Computed properties of HfZr5S6 (P-62m)

This crystal was built from ZrO (P-62m) by replacing 16.7% of the Zr by Hf in an ordered pattern, then replacing O by S.

How was it computed?
r2SCAN: meta-GGA DFT (our DFT code), gave the structure
HISS+SOC: hybrid DFT (our DFT code), relaxed for itself
PBEsol: plane-wave DFT (our DFT code), relaxed for itself

Computing times, on virtual CPUs of a shared AMD EPYC server
Method | k-points | One run
r2SCAN (our DFT code) | 6×6×4 | 60 s on 1 CPU
PBEsol (our DFT code) | 6×6×4 | 44 s on 1 CPU
TM (VASP) | 6×6×4 | not given
r2SCAN+D3(BJ) (our DFT code) | 6×6×4 | 44 s on 1 CPU
HISS+SOC (our DFT code) | 6×6×4 | 4.3 min on 16 CPUs
One run is the wall time to compute the 12-atom cell from scratch, at fixed geometry with those k-points, plus any analysis of its bands, orbitals and charges, which differs between methods.

The formation energy's elemental references include the S8 molecule. HISS+SOC tends to make a metal's bands too wide and its moments too large, so a GGA is often nearer to measurement. HISS is a doubly range-separated hybrid on PBE, with exact exchange only at middle range. The density of states is a broadened average over interpolated bands, and can be 20% or more from the value at the Fermi level itself.

Where are the atoms?
The crystal is hexagonal (P-62m). Its primitive cell in POSCAR format:
HfZr5S6
1.0
6.3277 0 0
-3.1638 5.4799 0
0 0 6.8375
S Hf Zr
6 1 5
Direct
0.3863 0 0
0.39 0 0.5
0.6137 0.6137 0
0.61 0.61 0.5
0 0.3863 0
0 0.39 0.5
0 0 0
0 0 0.5
0.3333 0.6667 0.2507
0.3333 0.6667 0.7493
0.6667 0.3333 0.2507
0.6667 0.3333 0.7493

What does the calculation predict?
Formation energy (eV/atom): r2SCAN gives −1.570, PBEsol gives −1.481
Volume per atom (Å³): r2SCAN gives 19.76, HISS+SOC gives 19.39, PBEsol gives 19.12
Bulk modulus (GPa): r2SCAN gives 124, PBEsol gives 130
Density of states within 0.4 eV of E_F (states/eV per atom): r2SCAN gives 0.37, HISS+SOC gives 0.24, PBEsol gives 0.40
Shear modulus (GPa): r2SCAN gives 57, PBEsol gives 54

It has no band gap in r2SCAN, and the states at the Fermi level are mainly Zr d. It has none in HISS+SOC either.

What is known of its stability?
At 0 K, PBEsol finds no imaginary vibration at the zone centre, though the machine-learned potential SevenNet-0 finds it unstable, with imaginary vibration at the zone centre (down to 100i cm⁻¹).